Relaxed structures: Ti8AgAuGa6

In Ti8AgAuGa6, every Ga atom was replaced by Al or In. Each began in the structure of Ti8AgAuGa6, and the atoms and the lattice relaxed within its symmetry.

Ti8AgAuAl6 (I4/mmm), relaxed in PBEsol (Quantum ESPRESSO):
{"group": "I4/mmm", "cell": {"a": 3.969, "c": 32.185}, "sites": [["Ag", "2a", 0, 0, 0], ["Al", "4e", 0, 0, 0.1249], ["Al", "4e", 0, 0, 0.25], ["Al", "4e", 0, 0, 0.3751], ["Au", "2b", 0, 0, 0.5], ["Ti", "8g", 0, 0.5, 0.0641], ["Ti", "8g", 0, 0.5, 0.1872]]}

Ti8AgAuIn6 (I4/mmm), relaxed in PBEsol (Quantum ESPRESSO):
{"group": "I4/mmm", "cell": {"a": 4.159, "c": 33.032}, "sites": [["Ag", "2a", 0, 0, 0], ["Au", "2b", 0, 0, 0.5], ["In", "4e", 0, 0, 0.1219], ["In", "4e", 0, 0, 0.25], ["In", "4e", 0, 0, 0.3781], ["Ti", "8g", 0, 0.5, 0.058], ["Ti", "8g", 0, 0.5, 0.186]]}

Ti8AgAuAl6 (I4/mmm), held on the lattice of Ti8AgAuGa6, relaxed in r2SCAN (VASP):
{"group": "I4/mmm", "cell": {"a": 3.982, "c": 31.788}, "sites": [["Ag", "2a", 0, 0, 0], ["Al", "4e", 0, 0, 0.1253], ["Al", "4e", 0, 0, 0.25], ["Al", "4e", 0, 0, 0.3747], ["Au", "2b", 0, 0, 0.5], ["Ti", "8g", 0, 0.5, 0.0647], ["Ti", "8g", 0, 0.5, 0.1876]]}

Ti8AgAuAl6 (I4/mmm), held on the lattice of Ti8AgAuGa6, relaxed in PBEsol (Quantum ESPRESSO):
{"group": "I4/mmm", "cell": {"a": 3.956, "c": 31.401}, "sites": [["Ag", "2a", 0, 0, 0], ["Al", "4e", 0, 0, 0.1253], ["Al", "4e", 0, 0, 0.25], ["Al", "4e", 0, 0, 0.3747], ["Au", "2b", 0, 0, 0.5], ["Ti", "8g", 0, 0.5, 0.0645], ["Ti", "8g", 0, 0.5, 0.1877]]}
